Relaxed structures: Ti2O

In Ti2O, every Ti atom was replaced by Zr or Hf. Each began in the structure of Ti2O, and the atoms and the lattice relaxed within its symmetry.

Ti2O (P-3m1), relaxed in WC (GPAW):
{"group": "P-3m1", "cell": {"a": 2.956, "c": 4.743}, "sites": [["O", "1a", 0, 0, 0], ["Ti", "2d", "1/3", "2/3", 0.2644]]}

Ti2O (P-3m1), relaxed in r2SCAN+rVV10 (VASP):
{"group": "P-3m1", "cell": {"a": 2.951, "c": 4.809}, "sites": [["O", "1a", 0, 0, 0], ["Ti", "2d", "1/3", "2/3", 0.2692]]}

Ti2O (P-3m1), relaxed in mBEEF (VASP):
{"group": "P-3m1", "cell": {"a": 2.957, "c": 4.816}, "sites": [["O", "1a", 0, 0, 0], ["Ti", "2d", "1/3", "2/3", 0.2707]]}

Ti2O (P-3m1), relaxed in HSE06 (VASP):
{"group": "P-3m1", "cell": {"a": 2.932, "c": 4.797}, "sites": [["O", "1a", 0, 0, 0], ["Ti", "2d", "1/3", "2/3", 0.2712]]}

Zr2O (P-3m1), relaxed in r2SCAN (VASP):
{"group": "P-3m1", "cell": {"a": 3.275, "c": 5.2}, "sites": [["O", "1a", 0, 0, 0], ["Zr", "2d", "1/3", "2/3", 0.2591]]}

Zr2O (P-3m1), relaxed in PBEsol (VASP):
{"group": "P-3m1", "cell": {"a": 3.269, "c": 5.101}, "sites": [["O", "1a", 0, 0, 0], ["Zr", "2d", "1/3", "2/3", 0.2531]]}

Zr2O (P-3m1), relaxed in WC (GPAW):
{"group": "P-3m1", "cell": {"a": 3.267, "c": 5.096}, "sites": [["O", "1a", 0, 0, 0], ["Zr", "2d", "1/3", "2/3", 0.2528]]}

Zr2O (P-3m1), relaxed in r2SCAN+rVV10 (VASP):
{"group": "P-3m1", "cell": {"a": 3.269, "c": 5.186}, "sites": [["O", "1a", 0, 0, 0], ["Zr", "2d", "1/3", "2/3", 0.2588]]}

Zr2O (P-3m1), relaxed in mBEEF (VASP):
{"group": "P-3m1", "cell": {"a": 3.263, "c": 5.2}, "sites": [["O", "1a", 0, 0, 0], ["Zr", "2d", "1/3", "2/3", 0.2612]]}

Zr2O (P-3m1), relaxed in HSE06 (VASP):
{"group": "P-3m1", "cell": {"a": 3.259, "c": 5.183}, "sites": [["O", "1a", 0, 0, 0], ["Zr", "2d", "1/3", "2/3", 0.2592]]}

Hf2O (P-3m1), relaxed in WC (GPAW):
{"group": "P-3m1", "cell": {"a": 3.206, "c": 5.094}, "sites": [["Hf", "2d", "1/3", "2/3", 0.2637], ["O", "1a", 0, 0, 0]]}

Hf2O (P-3m1), relaxed in r2SCAN+rVV10 (VASP):
{"group": "P-3m1", "cell": {"a": 3.191, "c": 5.123}, "sites": [["Hf", "2d", "1/3", "2/3", 0.2663], ["O", "1a", 0, 0, 0]]}

Hf2O (P-3m1), relaxed in mBEEF (VASP):
{"group": "P-3m1", "cell": {"a": 3.176, "c": 5.125}, "sites": [["Hf", "2d", "1/3", "2/3", 0.2693], ["O", "1a", 0, 0, 0]]}

Hf2O (P-3m1), relaxed in HSE06 (VASP):
{"group": "P-3m1", "cell": {"a": 3.19, "c": 5.13}, "sites": [["Hf", "2d", "1/3", "2/3", 0.2665], ["O", "1a", 0, 0, 0]]}

Zr2O (P-3m1), held on the lattice of Ti2O, relaxed in r2SCAN (VASP):
{"group": "P-3m1", "cell": {"a": 2.957, "c": 4.82}, "sites": [["O", "1a", 0, 0, 0], ["Zr", "2d", "1/3", "2/3", 0.2664]]}

Zr2O (P-3m1), held on the lattice of Ti2O, relaxed in PBEsol (VASP):
{"group": "P-3m1", "cell": {"a": 2.953, "c": 4.729}, "sites": [["O", "1a", 0, 0, 0], ["Zr", "2d", "1/3", "2/3", 0.2631]]}

Zr2O (P-3m1), held on the lattice of Ti2O, relaxed in WC (GPAW):
{"group": "P-3m1", "cell": {"a": 2.956, "c": 4.743}, "sites": [["O", "1a", 0, 0, 0], ["Zr", "2d", "1/3", "2/3", 0.2626]]}

Zr2O (P-3m1), held on the lattice of Ti2O, relaxed in r2SCAN+rVV10 (VASP):
{"group": "P-3m1", "cell": {"a": 2.951, "c": 4.809}, "sites": [["O", "1a", 0, 0, 0], ["Zr", "2d", "1/3", "2/3", 0.2665]]}

Zr2O (P-3m1), held on the lattice of Ti2O, relaxed in mBEEF (VASP):
{"group": "P-3m1", "cell": {"a": 2.957, "c": 4.816}, "sites": [["O", "1a", 0, 0, 0], ["Zr", "2d", "1/3", "2/3", 0.2664]]}

Zr2O (P-3m1), held on the lattice of Ti2O, relaxed in HSE06 (VASP):
{"group": "P-3m1", "cell": {"a": 2.932, "c": 4.795}, "sites": [["O", "1a", 0, 0, 0], ["Zr", "2d", "1/3", "2/3", 0.2662]]}
